Relaxed structures: MgO

In MgO, one Mg atom in 27 was replaced by Co, Ni or Ge. All runs used one cell of 54 atoms, in which the atoms and the lattice relaxed.

MgO (Fm-3m), relaxed in optPBE-vdW (VASP):
{"group": "Fm-3m", "cell": {"a": 4.245}, "sites": [["Mg", "4a", 0, 0, 0], ["O", "4b", 0, 0, 0.5]]}

Co substituting for Mg in MgO (Fm-3m), 1 in 27, spin-polarized, relaxed in r2SCAN (our DFT code):
{"group": "Fm-3m", "cell": {"a": 12.615}, "sites": [["Co", "4a", 0, 0, 0], ["Mg", "24e", 0, 0, 0.3338], ["Mg", "32f", 0.1666, 0.1666, 0.3334], ["Mg", "48h", 0, 0.1664, 0.1664], ["O", "4b", 0, 0, 0.5], ["O", "24e", 0, 0, 0.1684], ["O", "32f", 0.1666, 0.1666, 0.1666], ["O", "48i", 0, 0.1666, 0.3334]]}

Co substituting for Mg in MgO (Fm-3m), 1 in 27, spin-polarized, relaxed in PBEsol (our DFT code):
{"group": "Fm-3m", "cell": {"a": 12.639}, "sites": [["Co", "4a", 0, 0, 0], ["Mg", "24e", 0, 0, 0.3338], ["Mg", "32f", 0.1666, 0.1666, 0.3334], ["Mg", "48h", 0, 0.1663, 0.1663], ["O", "4b", 0, 0, 0.5], ["O", "24e", 0, 0, 0.168], ["O", "32f", 0.1666, 0.1666, 0.1666], ["O", "48i", 0, 0.1666, 0.3334]]}

Co substituting for Mg in MgO (Fm-3m), 1 in 27, spin-polarized, relaxed in optPBE-vdW (VASP):
{"group": "Fm-3m", "cell": {"a": 12.737}, "sites": [["Co", "4a", 0, 0, 0], ["Mg", "24e", 0, 0, 0.3339], ["Mg", "32f", 0.1666, 0.1666, 0.3334], ["Mg", "48h", 0, 0.1664, 0.1664], ["O", "4b", 0, 0, 0.5], ["O", "24e", 0, 0, 0.1688], ["O", "32f", 0.1666, 0.1666, 0.1666], ["O", "48i", 0, 0.1666, 0.3334]]}

Ni substituting for Mg in MgO (Fm-3m), 1 in 27, spin-polarized, relaxed in r2SCAN (our DFT code):
{"group": "Fm-3m", "cell": {"a": 12.608}, "sites": [["Mg", "24e", 0, 0, 0.3337], ["Mg", "32f", 0.1667, 0.1667, 0.3333], ["Mg", "48h", 0, 0.1663, 0.1663], ["Ni", "4a", 0, 0, 0], ["O", "4b", 0, 0, 0.5], ["O", "24e", 0, 0, 0.1674], ["O", "32f", 0.1666, 0.1666, 0.1666], ["O", "48i", 0, 0.1666, 0.3334]]}

Ni substituting for Mg in MgO (Fm-3m), 1 in 27, spin-polarized, relaxed in PBEsol (our DFT code):
{"group": "Fm-3m", "cell": {"a": 12.632}, "sites": [["Mg", "24e", 0, 0, 0.3338], ["Mg", "32f", 0.1667, 0.1667, 0.3333], ["Mg", "48h", 0, 0.1661, 0.1661], ["Ni", "4a", 0, 0, 0], ["O", "4b", 0, 0, 0.5], ["O", "24e", 0, 0, 0.1671], ["O", "32f", 0.1666, 0.1666, 0.1666], ["O", "48i", 0, 0.1666, 0.3334]]}

Ni substituting for Mg in MgO (Fm-3m), 1 in 27, spin-polarized, relaxed in optPBE-vdW (VASP):
{"group": "Fm-3m", "cell": {"a": 12.73}, "sites": [["Mg", "24e", 0, 0, 0.3339], ["Mg", "32f", 0.1666, 0.1666, 0.3334], ["Mg", "48h", 0, 0.1662, 0.1662], ["Ni", "4a", 0, 0, 0], ["O", "4b", 0, 0, 0.5], ["O", "24e", 0, 0, 0.168], ["O", "32f", 0.1666, 0.1666, 0.1666], ["O", "48i", 0, 0.1666, 0.3334]]}

Ge substituting for Mg in MgO (Fm-3m), 1 in 27, relaxed in r2SCAN (our DFT code):
{"group": "Fm-3m", "cell": {"a": 12.693}, "sites": [["Ge", "4a", 0, 0, 0], ["Mg", "24e", 0, 0, 0.335], ["Mg", "32f", 0.1665, 0.1665, 0.3335], ["Mg", "48h", 0, 0.1677, 0.1677], ["O", "4b", 0, 0, 0.5], ["O", "24e", 0, 0, 0.176], ["O", "32f", 0.1665, 0.1665, 0.1665], ["O", "48i", 0, 0.1666, 0.3334]]}

Ge substituting for Mg in MgO (Fm-3m), 1 in 27, relaxed in PBEsol (our DFT code):
{"group": "Fm-3m", "cell": {"a": 12.718}, "sites": [["Ge", "4a", 0, 0, 0], ["Mg", "24e", 0, 0, 0.335], ["Mg", "32f", 0.1665, 0.1665, 0.3335], ["Mg", "48h", 0, 0.1676, 0.1676], ["O", "4b", 0, 0, 0.5], ["O", "24e", 0, 0, 0.1756], ["O", "32f", 0.1665, 0.1665, 0.1665], ["O", "48i", 0, 0.1666, 0.3334]]}

Ge substituting for Mg in MgO (Fm-3m), 1 in 27, relaxed in optPBE-vdW (VASP):
{"group": "Fm-3m", "cell": {"a": 12.814}, "sites": [["Ge", "4a", 0, 0, 0], ["Mg", "24e", 0, 0, 0.335], ["Mg", "32f", 0.1665, 0.1665, 0.3335], ["Mg", "48h", 0, 0.1677, 0.1677], ["O", "4b", 0, 0, 0.5], ["O", "24e", 0, 0, 0.176], ["O", "32f", 0.1665, 0.1665, 0.1665], ["O", "48i", 0, 0.1666, 0.3334]]}
